Relaxed structures: Au8In3

In Au8In3, one In atom in 9 (next to 11 Au and 1 In) was replaced by Ag, Cd or Sn. All runs used one cell of 33 atoms, in which the atoms and the lattice relaxed.

Au8In3 (C2/m), relaxed in r2SCAN:
{"group": "C2/m", "cell": {"a": 9.605, "b": 4.179, "c": 10.436, "beta": 103.41}, "sites": [["Au", "4i", 0.0494, 0.5, 0.8189], ["Au", "4i", 0.1302, 0.5, 0.4549], ["Au", "4i", 0.1715, 0, 0.2718], ["Au", "4i", 0.2235, 0.5, 0.0888], ["In", "2a", 0, 0, 0], ["In", "4i", 0.1072, 0, 0.6432]]}

Au8In3 (C2/m), relaxed in PBEsol:
{"group": "C2/m", "cell": {"a": 9.496, "b": 4.148, "c": 10.351, "beta": 103.41}, "sites": [["Au", "4i", 0.0481, 0.5, 0.8183], ["Au", "4i", 0.1313, 0.5, 0.4542], ["Au", "4i", 0.1744, 0, 0.2718], ["Au", "4i", 0.2237, 0.5, 0.0886], ["In", "2a", 0, 0, 0], ["In", "4i", 0.1046, 0, 0.6428]]}

Ag substituting for In (next to 11 Au and 1 In) in Au8In3 (C2/m), 1 in 9, relaxed in r2SCAN:
33
Lattice="4.715 6.2998 -0.0184 -4.715 6.2998 0.0184 -2.5072 0 10.2199" pbc="T T T"
Au -2.827 4.207 0.907
Au 1.93 6.3 0.939
Au -2.827 8.393 0.907
Au -0.903 6.3 1.843
Au -0.889 2.094 1.861
Au -0.889 10.505 1.861
Au 0.984 4.228 2.77
Au -3.735 6.3 2.823
Au 0.984 8.371 2.77
In -1.866 4.198 3.639
In -1.866 8.402 3.639
In 2.907 6.3 3.738
Au 0.119 2.136 4.638
Au 0.119 10.464 4.638
Au 0.119 6.3 4.656
Au -2.592 2.116 5.596
Au -2.599 6.3 5.587
Au -2.592 10.484 5.596
Ag -5.383 6.3 6.522
In -0.64 4.183 6.584
In -0.64 8.417 6.584
Au -3.513 4.234 7.43
Au 1.228 6.3 7.415
Au -3.513 8.366 7.43
Au -1.625 2.086 8.347
Au -1.625 10.514 8.347
Au -1.621 6.3 8.377
Au 0.294 4.197 9.31
Au -4.425 6.3 9.282
Au 0.294 8.403 9.31
In -2.52 4.201 10.206
In -7.214 6.3 10.22
In -2.52 8.398 10.206

Ag substituting for In (next to 11 Au and 1 In) in Au8In3 (C2/m), 1 in 9, relaxed in PBEsol:
33
Lattice="4.6754 6.2381 -0.0224 -4.6754 6.2381 0.0224 -2.4952 0 10.1363" pbc="T T T"
Au -2.8 4.16 0.899
Au 1.91 6.238 0.929
Au -2.8 8.317 0.899
Au -0.889 6.238 1.821
Au -0.877 2.07 1.856
Au -0.877 10.406 1.856
Au 0.99 4.181 2.752
Au -3.685 6.238 2.787
Au 0.99 8.295 2.752
In -1.837 4.159 3.614
In -1.837 8.317 3.614
In 2.892 6.238 3.712
Au 0.125 2.106 4.599
Au 0.109 6.238 4.603
Au 0.125 10.371 4.599
Au -2.587 2.093 5.553
Au -2.604 6.238 5.551
Au -2.587 10.383 5.553
In -0.656 4.145 6.524
Ag -5.36 6.238 6.472
In -0.656 8.331 6.524
Au 1.198 6.238 7.345
Au -3.507 4.191 7.376
Au -3.507 8.285 7.376
Au -1.625 2.066 8.271
Au -1.613 6.238 8.304
Au -1.625 10.41 8.271
Au 0.288 4.159 9.234
Au -4.402 6.238 9.209
Au 0.288 8.318 9.234
In -2.505 4.157 10.122
In -7.165 6.238 10.141
In -2.505 8.32 10.122

Cd substituting for In (next to 11 Au and 1 In) in Au8In3 (C2/m), 1 in 9, relaxed in r2SCAN:
33
Lattice="4.7526 6.2946 0.0084 -4.7526 6.2946 -0.0084 -2.4616 0 10.1776" pbc="T T T"
Au -2.838 4.199 0.903
Au 1.929 6.295 0.922
Au -2.838 8.39 0.903
Au -0.898 2.097 1.84
Au -0.903 6.295 1.839
Au -0.898 10.492 1.84
Au 0.98 4.211 2.77
Au -3.773 6.295 2.778
Au 0.98 8.378 2.77
In -1.878 4.194 3.628
In -1.878 8.395 3.628
In 2.9 6.295 3.673
Au 0.137 2.111 4.628
Au 0.142 6.295 4.643
Au 0.137 10.478 4.628
Au -2.572 6.295 5.546
Au -2.57 2.099 5.557
Au -2.57 10.49 5.557
In -0.58 4.184 6.549
Cd -5.342 6.295 6.523
In -0.58 8.405 6.549
Au -3.457 4.211 7.395
Au 1.314 6.295 7.416
Au -3.457 8.379 7.395
Au -1.572 2.093 8.335
Au -1.568 6.295 8.334
Au -1.572 10.497 8.335
Au 0.355 4.192 9.276
Au -4.389 6.295 9.257
Au 0.355 8.397 9.276
In -2.472 4.197 10.168
In 2.292 6.295 10.178
In -2.472 8.392 10.168

Cd substituting for In (next to 11 Au and 1 In) in Au8In3 (C2/m), 1 in 9, relaxed in PBEsol:
33
Lattice="4.7154 6.2313 0.0063 -4.7154 6.2313 -0.0063 -2.4467 0 10.0892" pbc="T T T"
Au -2.817 4.155 0.89
Au 1.911 6.231 0.912
Au -2.817 8.307 0.89
Au -0.885 2.075 1.832
Au -0.889 6.231 1.827
Au -0.885 10.388 1.832
Au 0.995 4.165 2.747
Au -3.72 6.231 2.746
Au 0.995 8.297 2.747
In -1.846 4.154 3.601
In 2.893 6.231 3.648
In -1.846 8.309 3.601
Au 0.143 2.086 4.582
Au 0.14 6.231 4.592
Au 0.143 10.377 4.582
Au -2.566 2.081 5.514
Au -2.574 6.231 5.508
Au -2.566 10.382 5.514
In -0.597 4.144 6.488
Cd -5.323 6.231 6.463
In -0.597 8.318 6.488
Au -3.455 4.168 7.337
Au 1.279 6.231 7.344
Au -3.455 8.295 7.337
Au -1.569 2.073 8.253
Au -1.561 6.231 8.256
Au -1.569 10.39 8.253
Au 0.355 4.152 9.199
Au -4.361 6.231 9.18
Au 0.355 8.31 9.199
In -2.454 4.155 10.082
In 2.268 6.231 10.087
In -2.454 8.307 10.082

Sn substituting for In (next to 11 Au and 1 In) in Au8In3 (C2/m), 1 in 9, relaxed in r2SCAN:
33
Lattice="4.7681 6.262 0.0216 -4.7681 6.262 -0.0216 -2.4201 0 10.2644" pbc="T T T"
In 0.009 4.18 0.006
In 0.009 8.344 0.006
Au -2.842 4.175 0.922
Au 1.933 6.262 0.924
Au -2.842 8.349 0.922
Au -0.926 2.091 1.84
Au -0.926 10.433 1.84
Au -0.93 6.262 1.855
Au 0.943 4.186 2.766
Au -3.834 6.262 2.77
Au 0.943 8.338 2.766
In -1.89 4.186 3.663
In 2.873 6.262 3.669
In -1.89 8.338 3.663
Au 0.135 2.11 4.662
Au 0.176 6.262 4.693
Au 0.135 10.414 4.662
Au -2.586 2.105 5.563
Au -2.532 6.262 5.591
Au -2.586 10.419 5.563
In -0.536 4.17 6.609
Sn -5.273 6.262 6.592
In -0.536 8.354 6.609
Au -3.358 4.162 7.491
Au 1.373 6.262 7.491
Au -3.358 8.362 7.491
Au -1.503 2.094 8.431
Au -1.509 6.262 8.426
Au -1.503 10.43 8.431
Au 0.43 4.176 9.35
Au 0.43 8.348 9.35
Au -4.334 6.262 9.352
In -7.184 6.262 10.238

Sn substituting for In (next to 11 Au and 1 In) in Au8In3 (C2/m), 1 in 9, relaxed in PBEsol:
33
Lattice="4.7411 6.244 0.0047 -4.7411 6.244 -0.0047 -2.442 0 10.0807" pbc="T T T"
In 0.001 4.172 0.007
In -4.74 6.244 -0.005
In 0.001 8.316 0.007
Au -2.832 4.166 0.898
Au 1.909 6.244 0.887
Au -2.832 8.322 0.898
Au -0.895 2.084 1.823
Au -0.9 6.244 1.845
Au -0.895 10.404 1.823
Au 0.992 4.168 2.727
Au -3.756 6.244 2.745
Au 0.992 8.32 2.727
In -1.856 4.161 3.599
In 2.877 6.244 3.582
In -1.856 8.327 3.599
Au 0.136 2.101 4.567
Au 0.157 6.244 4.581
Au 0.136 10.387 4.567
Au -2.594 2.084 5.49
Au -2.559 6.244 5.498
Au -2.594 10.404 5.49
In -0.584 4.161 6.484
Sn -5.31 6.244 6.485
In -0.584 8.327 6.484
Au -3.42 4.149 7.345
Au -3.42 8.339 7.345
Au 1.283 6.244 7.352
Au -1.558 6.244 8.248
Au -1.55 2.091 8.262
Au -1.55 10.397 8.262
Au 0.391 4.162 9.194
Au -4.347 6.244 9.195
Au 0.391 8.326 9.194
